Relaxed structures: FeNiO2

A uniaxial stress strained FeNiO2 along [010]. Positive strain is tensile. Indices refer to the conventional cell of the ordered crystal (C2/m). On the cubic axes of the simpler crystal in which Fe and Ni aren't told apart, [010] is of the type <110>. The atoms and the rest of the lattice relaxed, so that the only stress is the imposed one.

FeNiO2 (C2/m), -0.75% uniaxial strain along [010], spin-polarized, relaxed in PBEsol (VASP):
{"group": "C2/m", "cell": {"a": 5.358, "b": 2.82, "c": 5.002, "beta": 106.65}, "sites": [["Fe", "2a", 0, 0, 0], ["Ni", "2d", 0, 0.5, 0.5], ["O", "4i", 0.2455, 0, 0.7499]]}

FeNiO2 (C2/m), -1.5% uniaxial strain along [010], spin-polarized, relaxed in PBEsol (VASP):
{"group": "C2/m", "cell": {"a": 5.368, "b": 2.799, "c": 5.012, "beta": 106.44}, "sites": [["Fe", "2a", 0, 0, 0], ["Ni", "2d", 0, 0.5, 0.5], ["O", "4i", 0.2461, 0, 0.7499]]}

FeNiO2 (C2/m), -2.25% uniaxial strain along [010], spin-polarized, relaxed in PBEsol (VASP):
{"group": "C2/m", "cell": {"a": 5.377, "b": 2.777, "c": 5.022, "beta": 106.26}, "sites": [["Fe", "2a", 0, 0, 0], ["Ni", "2d", 0, 0.5, 0.5], ["O", "4i", 0.2466, 0, 0.7499]]}

FeNiO2 (C2/m), -2.25% uniaxial strain along [010], other dimensions held, spin-polarized, relaxed in PBEsol (VASP):
{"group": "C2/m", "cell": {"a": 5.349, "b": 2.777, "c": 4.99, "beta": 106.83}, "sites": [["Fe", "2a", 0, 0, 0], ["Ni", "2d", 0, 0.5, 0.5], ["O", "4i", 0.2464, 0, 0.7496]]}
